Relaxed structures: Sb2SSeI2

One point defect at a time was put into Sb2SSeI2: S-on-I antisite (3-fold site); Se-on-I antisite (3-fold site). The perfect cell has 24 atoms. Its lattice was held, and the atoms relaxed.

Sb2SSeI2 (Pm), relaxed in LDA (SIESTA):
{"group": "Pm", "cell": {"a": 6.32, "b": 4.068, "c": 7.304, "beta": 92.13}, "sites": [["I", "1a", 0.7057, 0, 0.6049], ["I", "1b", 0.2914, 0.5, 0.8316], ["S", "1b", 0.7658, 0.5, 0.1526], ["Sb", "1a", 0.9754, 0, 0.999], ["Sb", "1b", 0.024, 0.5, 0.4377], ["Se", "1a", 0.2658, 0, 0.2845]]}

A neutral S-on-I antisite (3-fold site) in Sb2SSeI2 (Pm), 24-atom cell, relaxed in rVV10 (our DFT code):
24
Lattice="-7.302 0 -6.4879 7.8806 0 -6.4387 -0.2893 -8.3543 6.4633" pbc="T T T"
Sb 0.506 -0.04 -12.75
I 1.604 -2.04 -8.363
Se 5.832 -0.03 -8.128
Sb -2.92 -2.071 -6.596
Sb 4.672 -2.106 -6.572
Sb 0.217 -4.137 -6.286
S -1.042 -6.266 -5.066
S -0.985 -2.206 -4.997
S 6.607 -1.971 -4.972
I -4.356 -4.204 -4.625
I 3.252 -4.204 -4.507
I -6.252 -6.266 -1.906
I 1.315 -2.138 -1.899
Se -2.073 -8.312 -1.681
Se -2.073 -4.22 -1.681
Se 5.543 -4.147 -1.664
S 1.164 -6.266 -1.459
Sb 4.237 -6.266 -0.172
Sb -3.294 -6.266 -0.133
Sb 0.117 -8.126 -0.023
Sb 0.117 -4.406 -0.023
S -1.245 -6.266 1.438
I -4.629 -8.327 1.932
I 2.946 -8.327 1.863

A neutral S-on-I antisite (3-fold site) in Sb2SSeI2 (Pm), 24-atom cell, relaxed in LDA (SIESTA):
24
Lattice="-7.0371 0 -6.3513 7.5714 0 -6.2768 -0.2671 -8.1362 6.314" pbc="T T T"
Sb 0.489 -0.006 -12.443
I 1.552 -2.006 -8.178
Se 5.559 -0.019 -7.97
Sb -2.871 -1.996 -6.483
Sb 4.433 -2.072 -6.446
Sb 0.222 -4.063 -6.129
S -1.007 -6.102 -4.897
S -0.937 -2.097 -4.856
S 6.367 -1.971 -4.819
I -4.201 -4.073 -4.489
I 3.074 -4.106 -4.408
I -6.021 -6.102 -1.896
I 1.285 -2.062 -1.864
Se -1.963 -8.097 -1.697
Se -1.963 -4.108 -1.697
Se 5.292 -4.049 -1.656
S 1.245 -6.102 -1.415
Sb -3.198 -6.102 -0.176
Sb 3.964 -6.102 -0.194
Sb 0.15 -7.968 0.04
Sb 0.15 -4.236 0.04
S -1.186 -6.102 1.447
I -4.497 -8.099 1.869
I 2.836 -8.132 1.862

A neutral Se-on-I antisite (3-fold site) in Sb2SSeI2 (Pm), 24-atom cell, relaxed in rVV10 (our DFT code):
24
Lattice="-7.302 0 -6.4879 7.8806 0 -6.4387 -0.2893 -8.3543 6.4633" pbc="T T T"
Sb 0.494 -0.01 -12.729
I 1.594 -2.072 -8.355
Se 5.816 -0.004 -8.108
Sb -2.928 -2.074 -6.589
Sb 4.664 -2.104 -6.565
Sb 0.205 -4.167 -6.265
S -1.044 -6.266 -5.031
S -0.986 -2.197 -4.997
S 6.605 -1.98 -4.973
I -4.369 -4.199 -4.607
I 3.257 -4.201 -4.507
I -6.258 -6.266 -1.888
I 1.305 -2.105 -1.891
Se -2.065 -8.326 -1.684
Se -2.065 -4.205 -1.684
Se 1.255 -6.266 -1.636
Se 5.526 -4.173 -1.645
Sb 4.202 -6.266 -0.163
Sb -3.273 -6.266 -0.131
Sb 0.115 -8.175 -0.024
Sb 0.115 -4.356 -0.024
S -1.213 -6.266 1.415
I -4.623 -8.33 1.931
I 2.933 -8.333 1.881

A neutral Se-on-I antisite (3-fold site) in Sb2SSeI2 (Pm), 24-atom cell, relaxed in LDA (SIESTA):
24
Lattice="-7.0371 0 -6.3513 7.5714 0 -6.2768 -0.2671 -8.1362 6.314" pbc="T T T"
I 1.544 -2.036 -8.171
Sb -2.882 -2.004 -6.473
Sb 4.422 -2.064 -6.436
Sb 0.222 -8.122 -6.105
Sb 0.222 -4.082 -6.105
S -0.992 -6.102 -4.855
S -0.937 -2.084 -4.855
S 6.368 -1.984 -4.818
I -4.218 -4.071 -4.48
I 3.082 -4.101 -4.401
I -6.02 -6.102 -1.877
I 1.277 -2.032 -1.857
Se -1.97 -8.109 -1.7
Se -1.97 -4.095 -1.7
Se 5.288 -8.134 -1.636
Se 1.305 -6.102 -1.604
Se 5.288 -4.07 -1.636
Sb -3.188 -6.102 -0.17
Sb 3.957 -6.102 -0.191
Sb 0.137 -8.008 0.035
Sb 0.137 -4.196 0.035
S -1.162 -6.102 1.43
I -4.489 -8.103 1.875
I 2.82 -8.134 1.871
